Relaxed structures from a DFT study of interstitial C in InSe (R3m)

They can include metastable forms and reference structures, such as a clean host or a free molecule. Learned potentials proposed many of the starting structures, and made any amorphous part.

A periodic cell (CIn24Se24, charge +2), relaxed in r2SCAN+rVV10:
49
Lattice="-8.0384 2.3205 -8.4174 -2.0096 -8.1217 -8.4174 -10.048 1.1602 8.4174" pbc="T T T"
In -9.949 -5.828 -14.225
Se -9.986 -3.507 -12.912
Se -10.802 -5.386 -10.557
Se -6.067 -5.797 -9.699
Se -8.047 -2.394 -9.735
Se -12.067 -2.369 -9.64
C -9.845 -5.939 -9.225
In -16.138 -4.632 -8.455
In -10.007 -1.181 -8.462
In -8.07 -4.68 -8.408
In -12.344 -4.507 -8.118
In -16.066 -4.644 -5.654
In -4.027 -4.63 -5.672
In -10.001 -1.245 -5.662
In -6 -1.174 -5.66
In -8.043 -4.652 -5.596
In -14.032 -1.164 -5.642
In -12.051 -4.678 -5.336
Se -9.964 1.145 -4.492
Se -6.01 -5.821 -4.385
Se -16.032 -2.327 -4.38
Se -7.995 -2.337 -4.353
Se -4.007 -2.343 -4.358
Se -14.018 1.148 -4.364
Se -6.019 1.155 -4.392
Se -14.132 -5.854 -4.297
Se -9.989 -5.835 -4.268
Se -12.022 -2.274 -4.314
Se -16.05 2.267 -1.369
Se -12.062 -4.613 -1.341
Se -8.025 -4.631 -1.315
Se -14.05 -1.157 -1.308
Se -2.014 -1.206 -1.342
Se -9.992 -1.093 -1.286
Se -6.018 -1.117 -1.309
Se -12.044 2.339 -1.26
In -10.043 -3.461 -0.083
In -3.978 -0.007 -0.052
In -14.071 -3.472 -0.046
In -6.064 -3.426 -0.028
In -16.078 -0.032 -0.042
In -12.052 -0.013 -0.012
In -7.986 0.033 0.017
In -9.955 -3.467 2.723
In -12.05 -0.022 2.783
In -7.998 0.001 2.816
In -4.006 -0.009 2.753
Se -10.017 -1.175 4.032
In -10.023 1.144 8.255

A periodic cell (CIn24Se24, charge +4), relaxed in r2SCAN+rVV10:
49
Lattice="-8.0384 2.3205 -8.4174 -2.0096 -8.1217 -8.4174 -10.048 1.1602 8.4174" pbc="T T T"
In -10.037 -5.809 -14.059
Se -9.98 -3.531 -12.703
Se -6.022 -5.773 -9.777
Se -8.003 -2.336 -9.756
Se -10.124 -5.841 -9.716
Se -12.075 -2.345 -9.679
In -8.084 -4.676 -8.594
In -10.02 -1.181 -8.586
In -16.075 -4.632 -8.417
In -12.074 -4.65 -8.38
In -14.066 -1.16 -8.395
In -8.328 -4.829 -5.803
In -3.729 -4.801 -5.815
In -10.315 -1.074 -5.8
In -5.994 -0.831 -5.792
In -12.123 2.062 -5.807
In -16.073 -4.603 -5.627
In -12.103 -4.638 -5.58
In -18.049 -1.18 -5.634
In -14.059 -1.147 -5.6
Se -10.088 1.15 -4.389
Se -14.121 -5.873 -4.337
Se -10.125 -5.844 -4.26
Se -6.016 -5.366 -4.301
C -6.012 -3.493 -4.296
Se -7.628 -2.552 -4.313
Se -4.39 -2.552 -4.283
Se -16.036 -2.299 -4.326
Se -12.019 -2.322 -4.292
Se -14.059 1.213 -4.301
Se -6.026 1.24 -4.265
Se -14.074 -1.163 -1.36
Se -12.013 -4.657 -1.329
Se -8.023 -4.632 -1.254
Se -9.988 -1.204 -1.348
Se -6.065 -1.166 -1.268
Se -1.991 -1.148 -1.304
Se -16.061 2.361 -1.329
Se -12.054 2.39 -1.317
In -12.025 0.006 -0.25
In -14.029 -3.489 -0.177
In -16.057 0.04 -0.158
In -4.031 0.034 -0.178
In -12.028 -6.95 -0.02
In -10.038 -3.483 -0.006
In -8.074 -0.012 0.022
In -11.754 0.174 2.54
In -8.082 -0.028 2.829
Se -10.139 -1.183 4.085

A periodic cell (CIn24Se24), relaxed in r2SCAN+rVV10:
49
Lattice="-8.0384 2.3205 -8.4174 -2.0096 -8.1217 -8.4174 -10.048 1.1602 8.4174" pbc="T T T"
In -10.073 -5.752 -14.098
Se -9.94 -3.475 -12.767
Se -8.06 -6.572 -12.588
Se -5.995 -5.823 -9.849
Se -11.964 -2.337 -9.765
Se -10.031 -5.801 -9.677
Se -7.874 -2.27 -9.631
In -7.986 -4.667 -8.451
In -16 -4.704 -8.424
In -12.073 -4.646 -8.428
In -9.963 -1.215 -8.436
In -5.831 -1.422 -8.114
C -5.761 -2.113 -6.014
In -3.811 -4.918 -5.87
In -7.247 -3.95 -5.88
In -14.104 -1.094 -5.79
In -10.172 -1.169 -5.655
In -11.994 -4.691 -5.636
In -15.997 -4.647 -5.643
Se -4.066 -2.439 -5.027
Se -9.872 -5.74 -4.616
Se -5.891 -5.755 -4.487
Se -16.048 -2.266 -4.466
Se -12.208 -2.315 -4.457
Se -10.098 1.205 -4.456
Se -14.043 -5.863 -4.37
Se -14.055 1.163 -4.431
In -6.591 -0.943 -4.342
Se -8.596 -2.563 -4.046
Se -11.91 -4.792 -1.462
Se -5.986 -1.189 -1.452
Se -8.005 -4.747 -1.353
Se -10.011 -1.181 -1.381
Se -12.024 2.359 -1.411
Se -14.005 -1.233 -1.304
Se -1.956 -1.226 -1.316
Se -15.988 2.06 -1.038
In -13.937 -3.637 -0.221
In -5.988 -3.543 -0.158
In -11.992 0.039 -0.172
In -10.014 -3.523 -0.125
In -8.024 -0.043 -0.055
In -3.961 0.014 -0.136
In -18.019 3.408 -0.051
In -11.946 0.079 2.579
In -10.029 -3.477 2.671
In -8.015 0.059 2.743
In -4.091 0.06 2.672
Se -10.061 -1.163 3.939

A periodic cell (CIn24Se24, charge +1, atomic moments summing to 0.7 μB), relaxed in r2SCAN+rVV10:
49
Lattice="-8.0384 2.3205 -8.4174 -2.0096 -8.1217 -8.4174 -10.048 1.1602 8.4174" pbc="T T T"
In -9.98 -5.819 -14.227
Se -9.989 -3.484 -12.961
Se -10.764 -5.381 -10.476
Se -6.06 -5.818 -9.737
Se -8.056 -2.413 -9.732
Se -12.094 -2.35 -9.649
C -9.782 -5.95 -9.144
In -10.02 -1.197 -8.469
In -6.05 -1.21 -8.457
In -8.032 -4.701 -8.382
In -16.146 -4.629 -8.444
In -12.293 -4.514 -8.148
In -16.075 -4.634 -5.65
In -4.028 -4.633 -5.702
In -10 -1.242 -5.693
In -6.018 -1.168 -5.66
In -7.984 -4.652 -5.595
In -14.042 -1.162 -5.638
In -12.01 -4.67 -5.364
Se -9.981 1.132 -4.529
Se -5.966 -5.836 -4.364
Se -16.055 -2.317 -4.383
Se -8.005 -2.327 -4.352
Se -4.022 -2.347 -4.371
Se -14.003 1.146 -4.356
Se -6.035 1.166 -4.401
Se -14.107 -5.839 -4.329
Se -9.962 -5.837 -4.278
Se -12.018 -2.274 -4.324
Se -12.056 -4.606 -1.341
Se -8.025 -4.638 -1.321
Se -2.024 -1.21 -1.342
Se -14.054 -1.149 -1.31
Se -10.005 -1.068 -1.294
Se -6.054 -1.121 -1.299
Se -16.062 2.265 -1.348
Se -12.055 2.336 -1.216
In -14.09 -3.481 -0.069
In -10.03 -3.434 -0.096
In -4 -0.015 -0.055
In -6.075 -3.426 -0.013
In -12.058 -0.022 0.009
In -8.004 0.043 0.048
In -9.964 -3.444 2.691
In -4.009 -0.003 2.729
In -12.048 -0.036 2.795
In -8.004 -0.024 2.831
Se -10.026 -1.186 4.063
In -10.039 1.151 8.261

A periodic cell (CIn24Se24, charge +3, atomic moments summing to 0.5 μB), relaxed in r2SCAN+rVV10:
49
Lattice="-8.0384 2.3205 -8.4174 -2.0096 -8.1217 -8.4174 -10.048 1.1602 8.4174" pbc="T T T"
In -10.028 -5.805 -14.064
Se -9.977 -3.518 -12.722
Se -10.122 -5.839 -9.713
Se -6.043 -5.814 -9.744
Se -12.076 -2.339 -9.685
Se -8.052 -2.324 -9.728
In -8.087 -4.671 -8.577
In -10.068 -1.146 -8.502
In -16.087 -4.627 -8.428
In -12.077 -4.64 -8.387
In -14.073 -1.164 -8.403
In -8.311 -4.821 -5.792
In -3.745 -4.801 -5.825
In -6 -0.847 -5.815
In -18.045 -1.182 -5.652
In -10.169 -1.078 -5.704
In -12.046 2.168 -5.713
In -16.077 -4.591 -5.637
In -12.099 -4.634 -5.59
In -14.038 -1.146 -5.616
Se -14.124 -5.865 -4.356
Se -6.007 -5.406 -4.353
Se -7.656 -2.526 -4.381
Se -10.125 -5.85 -4.277
C -6.002 -3.491 -4.285
Se -4.356 -2.534 -4.34
Se -16.044 -2.297 -4.336
Se -12.02 -2.316 -4.313
Se -14.047 1.19 -4.322
Se -10.034 1.175 -4.332
Se -6.017 1.228 -4.286
Se -14.082 -1.169 -1.37
Se -12.025 -4.659 -1.335
Se -8.029 -4.635 -1.278
Se -10.006 -1.192 -1.337
Se -6.055 -1.167 -1.27
Se -1.998 -1.152 -1.326
Se -16.072 2.362 -1.336
Se -12.063 2.386 -1.321
In -14.051 -3.499 -0.182
In -16.075 0.032 -0.175
In -12.048 0.009 -0.226
In -4.022 -0.018 -0.095
In -10.042 -3.488 -0.024
In -8.061 -0.016 0.017
In -11.844 0.122 2.577
In -8.066 -0.039 2.818
Se -10.13 -1.186 4.065
In -10.041 1.162 8.387

A periodic cell (CIn24Se24, charge +2), relaxed in r2SCAN+rVV10:
49
Lattice="-8.0384 2.3205 -8.4174 -2.0096 -8.1217 -8.4174 -10.048 1.1602 8.4174" pbc="T T T"
In -10.059 -5.611 -13.399
Se -10.041 -3.162 -12.533
Se -10.077 -5.793 -9.748
Se -5.943 -5.85 -9.691
Se -7.988 -2.467 -9.661
Se -12.075 -2.324 -9.735
In -12.14 -4.668 -8.475
In -16.324 -4.636 -8.527
In -8.02 -4.813 -8.408
In -10.02 -1.417 -8.381
In -6.058 -1.319 -8.323
In -1.98 -7.432 -7.717
In -16.163 -4.601 -5.7
In -12.065 -4.636 -5.683
In -14.077 -1.162 -5.678
In -11.972 2.302 -5.673
In -8.034 -4.687 -5.627
In -4.013 -4.548 -5.594
In -10.034 -1.149 -5.594
In -6.055 -1.069 -5.545
Se -14.122 -5.763 -4.473
Se -14.045 1.193 -4.469
Se -10.069 -5.815 -4.389
Se -5.987 -5.826 -4.398
Se -16.089 -2.305 -4.404
Se -12.061 -2.322 -4.401
Se -8.027 -2.347 -4.374
Se -4.005 -2.213 -4.368
Se -10.103 1.112 -4.225
Se -5.953 1.192 -4.206
Se -16.437 2.113 -1.557
Se -1.621 -1.385 -1.527
Se -8.11 -4.618 -1.345
Se -5.873 -1.179 -1.291
Se -14.12 -1.101 -1.338
Se -10.032 -1.108 -1.348
Se -12.222 2.374 -1.319
Se -12.083 -4.534 -1.249
C -18.071 2.626 -0.838
In -3.778 -0.074 -0.071
In -12.073 0.037 -0.089
In -7.967 -0.008 -0.111
In -6.059 -3.512 -0.037
In -14.09 -3.372 0.02
In -10.033 -3.372 -0.024
In -12.066 0.039 2.681
In -7.999 0.046 2.659
In -10.06 -3.449 2.773
Se -10.016 -1.081 3.925

A periodic cell (CIn24Se24, charge +1, atomic moments summing to 0.7 μB), relaxed in r2SCAN+rVV10:
49
Lattice="-8.0384 2.3205 -8.4174 -2.0096 -8.1217 -8.4174 -10.048 1.1602 8.4174" pbc="T T T"
In -10.071 -5.797 -14.047
Se -10.047 -3.477 -12.785
Se -14.798 -5.316 -10.403
Se -10.029 -5.841 -9.758
Se -6.015 -5.788 -9.76
Se -12.082 -2.418 -9.73
Se -8.026 -2.316 -9.739
In -8.037 -4.648 -8.494
In -14.046 -1.211 -8.451
In -10.068 -1.213 -8.471
In -12.009 -4.733 -8.427
In -6.036 -1.179 -8.42
In -16.417 -4.475 -8.129
In -8.053 -4.638 -5.713
In -3.947 -4.601 -5.721
In -14.034 -1.233 -5.671
In -10.041 -1.171 -5.675
In -12.018 -4.658 -5.636
In -6.031 -1.19 -5.633
In -16.064 -4.659 -5.367
Se -5.981 -5.799 -4.533
Se -14.028 1.134 -4.492
Se -10.003 -5.827 -4.383
Se -8.047 -2.352 -4.386
Se -12.025 -2.345 -4.371
Se -4.004 -2.332 -4.369
Se -10.077 1.151 -4.389
Se -13.999 -5.836 -4.318
Se -16.055 -2.269 -4.311
Se -6.088 1.117 -4.32
Se -12.056 -4.644 -1.312
Se -10.047 -1.161 -1.319
Se -6.032 -1.23 -1.341
Se -2.015 -1.216 -1.349
Se -14.032 -1.074 -1.304
Se -8.093 -4.661 -1.229
Se -16.122 2.345 -1.219
C -11.688 2.1 -0.818
In -14.057 -3.434 -0.09
In -8.01 -0.035 -0.062
In -4.022 -0.021 -0.131
In -10.11 -3.434 0.004
In -11.995 0.012 0.002
In -0.109 0.012 -0.007
In -3.982 -0.021 2.638
In -8.033 -0.003 2.725
In -10.043 -3.482 2.797
In -12.039 -0.02 2.792
Se -10.005 -1.158 4.049

A periodic cell (CIn24Se24, charge +1, atomic moments summing to 0.6 μB), relaxed in r2SCAN+rVV10:
49
Lattice="-8.0384 2.3205 -8.4174 -2.0096 -8.1217 -8.4174 -10.048 1.1602 8.4174" pbc="T T T"
In -10.061 -5.724 -14.195
C -10.055 -3.487 -13.403
Se -10.383 -3.659 -11.656
Se -6.026 -5.805 -9.736
Se -8 -2.311 -9.696
Se -9.993 -5.814 -9.649
Se -12.065 -2.259 -9.631
In -16.031 -4.64 -8.489
In -12.076 -4.648 -8.423
In -7.972 -4.617 -8.397
In -9.987 -1.118 -8.409
In -3.937 -4.72 -5.766
In -16.057 -4.659 -5.702
In -12.055 -4.645 -5.638
In -8.016 -4.635 -5.622
In -14.106 -1.161 -5.635
In -6.03 -1.177 -5.635
In -10.017 -1.134 -5.631
Se -6.062 1.209 -4.457
Se -14.069 -5.821 -4.392
Se -10.032 -5.823 -4.393
Se -5.959 -5.799 -4.428
Se -3.987 -2.399 -4.447
Se -16.138 -2.344 -4.421
Se -12.058 -2.3 -4.408
Se -14.057 1.159 -4.381
Se -9.989 1.215 -4.407
Se -8.032 -2.32 -4.349
Se -12.031 -4.638 -1.446
Se -12.016 2.325 -1.356
Se -8.031 -4.645 -1.349
Se -10.033 -1.171 -1.332
Se -6.014 -1.151 -1.338
Se -2.015 -1.169 -1.345
Se -14.049 -1.14 -1.312
Se -16.042 2.308 -1.32
In -12.048 -6.934 -0.165
In -14.014 -3.501 -0.15
In -10.06 -3.511 -0.086
In -12.027 0.015 -0.054
In -6.119 -3.426 -0.01
In -8.031 -0.08 -0.022
In -16.037 0.014 -0.004
In -4.011 -0.007 -0.04
In -10.156 -3.579 2.706
In -12.05 -0.008 2.731
In -8.05 -0.031 2.78
In -4.009 -0.013 2.751
Se -10.072 -1.248 3.984

A periodic cell (CIn24Se24), relaxed in r2SCAN+rVV10:
49
Lattice="-8.0384 2.3205 -8.4174 -2.0096 -8.1217 -8.4174 -10.048 1.1602 8.4174" pbc="T T T"
In -10.016 -5.882 -14.174
Se -10.124 -3.639 -12.828
Se -12.126 -2.134 -9.879
Se -5.985 -5.829 -9.844
Se -8.038 -2.299 -9.795
Se -10.092 -5.744 -9.693
In -7.967 -4.628 -8.599
In -12.15 -4.468 -8.64
In -16.048 -4.635 -8.52
In -10.074 -1.148 -8.532
In -4.043 -4.699 -8.426
In -6.071 -1.155 -8.45
In -7.899 -4.588 -5.85
In -12.211 -4.332 -5.869
In -16.058 -4.756 -5.714
In -14.02 -1.226 -5.656
In -10.038 -1.169 -5.74
In -5.976 -1.189 -5.655
In -4.025 -4.599 -5.633
In -18.17 -1.273 -5.618
Se -10.172 -5.792 -5.065
Se -3.843 -2.213 -4.668
Se -13.949 -5.723 -4.456
Se -8.052 -2.356 -4.463
Se -10.003 1.133 -4.456
Se -6.069 -5.76 -4.359
Se -16.063 -2.397 -4.447
Se -6.022 1.14 -4.409
Se -11.98 -2.262 -4.325
Se -13.738 0.927 -4.145
Se -16.092 2.344 -1.429
Se -12.077 2.331 -1.417
Se -12.025 -4.585 -1.334
Se -8.068 -4.595 -1.273
Se -2.089 -1.11 -1.326
Se -14.067 -1.176 -1.231
Se -9.94 -1.092 -1.2
Se -6.217 -0.988 -1.036
In -12.103 -6.919 -0.126
In -10.064 -3.417 0.017
In -6.053 -3.411 -0.022
In -12.057 0.028 -0.013
In -4.05 0.076 0.004
In -8.181 0.255 0.313
C -8.738 0.685 2.414
In -11.077 0.318 2.555
In -3.998 0.059 2.787
In -8.128 -0.582 4.106
Se -10.531 -1.531 4.401

A periodic cell (CIn64Se64), relaxed in r2SCAN+rVV10:
129
Lattice="-16.0767 0 0 -8.0384 -13.9229 0 -8.0384 -4.641 16.8348" pbc="T T T"
In -4.025 -0.068 0.005
In -16.09 -13.906 2.732
In -22.103 -10.444 2.748
In -18.09 -10.435 2.736
In -14.092 -10.44 2.73
In -10.05 -10.42 2.742
In -12.044 -6.961 2.719
In -8.064 -6.961 2.716
In -14.069 -3.47 2.744
In -10.05 -3.467 2.739
In -6.05 -3.468 2.733
In -12.066 -13.951 2.784
In -24.119 -13.939 2.782
In -20.101 -13.919 2.751
In -20.097 -6.941 2.752
In -16.095 -6.946 2.756
In -18.092 -3.466 2.754
Se -20.094 -11.597 4.016
Se -16.09 -11.594 4.022
Se -12.064 -11.594 3.981
Se -8.051 -11.594 4.003
Se -18.099 -8.12 4.022
Se -14.061 -8.11 3.985
Se -10.054 -8.111 4.015
Se -6.051 -8.106 3.985
Se -8.05 -4.653 3.997
Se -16.079 -4.624 4.017
Se -12.057 -4.648 3.995
Se -4.039 -4.616 4.01
Se -14.057 -1.163 4.041
Se -10.049 -1.154 4.014
Se -6.067 -1.159 4.029
Se -2.012 -1.164 4.06
Se -22.117 -10.455 7.034
Se -14.011 -10.474 7.045
Se -20.115 -6.853 7.009
Se -16.066 -6.888 7.016
Se -12.087 -13.918 7.123
Se -10.041 -10.457 7.091
Se -18.115 -10.385 7.141
Se -12.04 -6.966 7.103
Se -8.035 -6.963 7.121
Se -18.081 -3.442 7.108
Se -14.035 -3.444 7.128
Se -6.075 -3.407 7.134
Se -24.095 -13.911 7.173
Se -10.049 -3.464 7.164
Se -19.973 -13.863 7.252
Se -16.248 -13.785 7.422
In -16.01 -9.225 8.217
In -20.175 -9.171 8.26
In -18.086 -5.781 8.33
In -14.056 -5.79 8.343
In -20.085 -16.204 8.434
In -12.056 -16.232 8.396
In -10.068 -12.76 8.416
In -22.099 -12.745 8.434
In -14.056 -12.734 8.422
In -24.096 -9.314 8.352
In -12.038 -9.295 8.364
In -10.042 -5.806 8.392
In -6.033 -5.756 8.354
In -16.065 -2.327 8.434
In -16.11 -16.208 8.453
In -18.211 -12.501 8.74
C -18.786 -12.099 10.821
In -21.118 -12.469 11.007
In -15.951 -9.27 10.97
In -20.239 -8.993 11.028
In -24.066 -9.385 11.141
In -14.098 -5.898 11.125
In -22.099 -5.805 11.143
In -18.062 -5.763 11.121
In -20.156 -16.401 11.218
In -16.047 -16.366 11.223
In -28.116 -16.251 11.185
In -24.085 -16.154 11.214
In -26.02 -12.83 11.197
In -14.004 -12.752 11.202
In -12.024 -9.332 11.157
In -10.033 -5.871 11.177
Se -18.188 -10.475 11.819
Se -23.94 -13.835 12.31
Se -10.02 -10.473 12.43
Se -21.981 -10.393 12.42
Se -14.086 -10.428 12.441
Se -16.124 -7.058 12.384
Se -24.078 -7.03 12.399
Se -12.068 -7.01 12.419
Se -14.138 -3.637 12.435
Se -18.058 -3.479 12.426
Se -12.012 -13.938 12.457
In -18.151 -13.394 12.458
Se -20.064 -6.841 12.471
Se -10.046 -3.563 12.484
Se -22.058 -3.544 12.471
Se -15.732 -14.167 12.7
Se -20.526 -14.337 12.833
Se -18.102 -12.767 15.448
Se -28.136 -16.241 15.521
Se -24.122 -16.238 15.493
Se -26.127 -12.754 15.513
Se -14.044 -12.758 15.537
Se -22.144 -12.749 15.522
Se -24.116 -9.278 15.523
Se -20.088 -9.265 15.493
Se -16.099 -9.275 15.486
Se -12.06 -9.275 15.522
Se -22.114 -5.796 15.534
Se -18.088 -5.792 15.521
Se -14.073 -5.806 15.515
Se -10.05 -5.813 15.53
Se -20.107 -16.308 15.591
Se -16.078 -16.281 15.558
In -24.115 -18.546 16.779
In -26.122 -15.074 16.78
In -22.131 -15.081 16.781
In -18.091 -15.109 16.787
In -14.062 -15.089 16.799
In -28.113 -11.586 16.804
In -24.143 -11.588 16.807
In -20.139 -11.577 16.753
In -16.062 -11.583 16.752
In -22.105 -8.119 16.787
In -18.091 -8.11 16.788
In -14.082 -8.122 16.775
In -10.048 -8.126 16.8
In -24.127 -4.676 16.833
In -20.1 -4.634 16.797

A periodic cell (CIn64Se64, charge +1, atomic moments summing to 0.7 μB), relaxed in r2SCAN+rVV10:
129
Lattice="-16.0767 0 0 -8.0384 -13.9229 0 -8.0384 -4.641 16.8348" pbc="T T T"
In -24.089 -13.933 2.599
In -20.095 -13.915 2.733
In -12.089 -13.905 2.693
In -22.04 -10.411 2.679
In -18.068 -10.445 2.746
In -10.076 -10.42 2.684
In -20.085 -6.962 2.749
In -16.064 -6.969 2.747
In -8.028 -6.967 2.747
In -18.079 -3.548 2.682
In -14.065 -3.478 2.733
In -6.017 -3.486 2.748
In -16.075 -13.928 2.755
In -14.056 -10.446 2.751
In -12.048 -6.953 2.755
In -10.042 -3.482 2.759
Se -8.014 -11.594 3.862
Se -2 -1.179 3.866
Se -20.092 -11.599 4.006
Se -16.065 -11.607 4.021
Se -12.034 -11.612 4.005
Se -18.077 -8.126 4.016
Se -14.056 -8.127 4.019
Se -10.04 -8.136 4.013
Se -6.017 -8.134 4.013
Se -16.073 -4.64 4.005
Se -12.065 -4.631 4.024
Se -8.029 -4.648 4.021
Se -4.002 -4.641 4.017
Se -10.058 -1.155 4.02
Se -6.014 -1.161 4.014
Se -14.096 -1.139 3.984
Se -24.718 -13.563 6.373
Se -20.121 -13.935 7.121
Se -16.107 -13.919 7.094
Se -22.163 -10.525 7.118
Se -18.118 -10.444 7.09
Se -14.108 -10.42 7.1
Se -20.1 -6.957 7.098
Se -8.043 -6.974 7.096
Se -16.091 -6.933 7.095
Se -12.071 -6.935 7.094
Se -14.072 -3.451 7.123
Se -10.041 -3.481 7.104
Se -6.016 -3.466 7.104
Se -18.043 -3.393 7.115
Se -12.106 -13.89 7.153
Se -10.097 -10.413 7.153
C -23.765 -14.13 7.733
In -20.139 -9.298 8.35
In -18.11 -12.755 8.378
In -14.157 -12.722 8.396
In -16.126 -9.256 8.363
In -8.034 -9.276 8.394
In -12.138 -9.223 8.39
In -18.094 -5.754 8.353
In -14.083 -5.785 8.378
In -10.045 -5.803 8.372
In -6.034 -5.798 8.363
In -12.038 -2.331 8.396
In -8.035 -2.315 8.373
In -4.015 -2.322 8.396
In -24.07 -16.251 8.482
In -22.077 -12.806 8.478
In -10.321 -12.603 8.582
In -20.107 -9.277 11.141
In -22.109 -5.799 11.15
In -18.091 -5.788 11.145
In -28.133 -16.254 11.181
In -20.088 -16.243 11.184
In -16.074 -16.235 11.159
In -18.09 -12.756 11.166
In -14.095 -12.736 11.183
In -24.1 -9.267 11.178
In -16.103 -9.264 11.151
In -12.092 -9.263 11.176
In -14.075 -5.799 11.166
In -10.049 -5.803 11.158
In -24.112 -16.281 11.263
In -22.067 -12.743 11.256
In -26.095 -12.775 11.361
Se -16.087 -13.919 12.44
Se -18.104 -10.432 12.423
Se -14.097 -10.42 12.442
Se -20.095 -6.959 12.409
Se -16.092 -6.951 12.427
Se -8.039 -6.95 12.436
Se -12.064 -6.949 12.437
Se -10.036 -3.486 12.431
Se -6.035 -3.483 12.43
Se -24.076 -13.94 12.515
Se -20.064 -13.934 12.478
Se -12.097 -13.929 12.457
Se -22.102 -10.413 12.472
Se -10.059 -10.396 12.452
Se -18.109 -3.495 12.479
Se -14.037 -3.499 12.476
Se -28.101 -16.247 15.502
Se -24.097 -16.248 15.532
Se -20.099 -16.238 15.484
Se -16.061 -16.221 15.472
Se -26.112 -12.758 15.529
Se -22.083 -12.761 15.531
Se -18.073 -12.741 15.512
Se -14.054 -12.74 15.504
Se -24.087 -9.293 15.504
Se -20.075 -9.28 15.524
Se -16.071 -9.277 15.529
Se -12.064 -9.292 15.501
Se -22.062 -5.817 15.466
Se -18.07 -5.804 15.528
Se -14.076 -5.814 15.509
Se -10.061 -5.814 15.477
In -18.085 -15.078 16.737
In -14.04 -15.073 16.734
In -10.038 -8.139 16.736
In -12.062 -4.635 16.744
In -8.015 -4.649 16.667
In -26.106 -15.082 16.794
In -22.088 -15.083 16.797
In -24.096 -11.602 16.796
In -20.077 -11.594 16.802
In -16.063 -11.598 16.794
In -12.048 -11.598 16.796
In -22.088 -8.116 16.778
In -18.075 -8.119 16.807
In -14.057 -8.124 16.794
In -20.086 -4.641 16.779
In -16.066 -4.645 16.802

A periodic cell (CIn24Se24), relaxed in r2SCAN+rVV10:
49
Lattice="-8.0384 2.3205 -8.4174 -2.0096 -8.1217 -8.4174 -10.048 1.1602 8.4174" pbc="T T T"
In -10.073 -5.806 -14.08
Se -10.017 -3.488 -12.819
Se -10.002 -5.779 -9.774
Se -12 -2.329 -9.752
Se -7.969 -2.319 -9.786
Se -5.99 -5.852 -9.745
In -2.076 -8.082 -8.453
In -3.99 -4.755 -8.45
In -15.964 -4.592 -8.457
In -7.984 -4.643 -8.498
In -9.984 -1.161 -8.502
In -11.982 -4.63 -8.443
In -14.118 -0.994 -5.78
In -8.011 -4.662 -5.712
In -4.011 -4.685 -5.664
In -15.999 -4.599 -5.682
In -11.999 -4.644 -5.668
In -10.021 -1.167 -5.718
In -5.999 -1.163 -5.668
In -12.23 2.178 -5.578
C -14.096 1.136 -4.896
Se -9.984 -5.907 -4.479
Se -12.097 -2.254 -4.505
Se -5.988 1.187 -4.462
Se -6.027 -5.853 -4.433
Se -14.017 -5.792 -4.4
Se -16.014 -2.281 -4.428
Se -8.018 -2.34 -4.432
Se -3.969 -2.336 -4.443
Se -10.057 1.129 -4.413
Se -14.554 0.862 -3.143
Se -12.012 -4.642 -1.356
Se -8.018 -4.64 -1.382
Se -10.016 -1.174 -1.357
Se -5.951 -1.143 -1.426
Se -2.002 -1.158 -1.347
Se -11.968 2.346 -1.32
Se -13.967 -1.209 -1.24
Se -16.039 2.374 -1.234
In -6.001 -3.452 -0.152
In -7.967 -0.011 -0.151
In -10.007 -3.485 -0.062
In -16.052 -0.025 -0.032
In -11.952 0.039 -0.035
In -4.003 -0.04 0.029
In -7.907 -0.151 2.631
In -10.022 -3.494 2.731
In -11.998 0.018 2.734
Se -9.983 -1.158 3.961

A periodic cell (CIn24Se24), relaxed in r2SCAN+rVV10:
49
Lattice="-8.0384 2.3205 -8.4174 -2.0096 -8.1217 -8.4174 -10.048 1.1602 8.4174" pbc="T T T"
In -10.092 -5.918 -14.228
Se -10.117 -3.499 -13.161
Se -9.696 -4.837 -10.494
Se -6.125 -5.881 -9.698
Se -12.072 -2.472 -9.605
Se -8.003 -2.398 -9.56
C -10.253 -5.831 -9.068
In -16.073 -4.664 -8.417
In -14.061 -1.204 -8.403
In -10.085 -1.239 -8.404
In -8.06 -4.792 -8.266
In -12.051 -4.784 -8.226
In -4.175 -4.604 -5.774
In -12.078 2.258 -5.659
In -16.13 -4.675 -5.627
In -14.107 -1.173 -5.611
In -10.124 -1.185 -5.619
In -6.032 -1.209 -5.629
In -8.17 -4.725 -5.468
In -12.191 -4.643 -5.472
Se -6.046 -5.853 -4.391
Se -16.132 -2.348 -4.359
Se -8.081 -2.341 -4.376
Se -6.114 1.121 -4.407
Se -10.035 1.159 -4.378
Se -14.199 -5.878 -4.265
Se -10.16 -5.871 -4.251
Se -4.057 -2.398 -4.338
Se -12.106 -2.289 -4.264
Se -14.079 1.151 -4.347
Se -8.016 -4.68 -1.306
Se -12.071 -4.646 -1.289
Se -2.036 -1.279 -1.346
Se -14.051 -1.159 -1.329
Se -6.042 -1.195 -1.271
Se -16.036 2.259 -1.318
Se -9.985 -1.063 -1.248
Se -12.037 2.288 -1.214
In -14.137 -3.495 -0.113
In -10.003 -3.448 -0.097
In -3.996 -0.092 -0.029
In -16.012 -0.02 0.018
In -12.059 -0.036 0.025
In -7.95 0.161 -0.014
In -9.999 -3.471 2.669
In -12.099 -0.049 2.817
In -8.061 -0.028 2.766
Se -10.063 -1.223 4.045
In -10.06 1.079 8.27
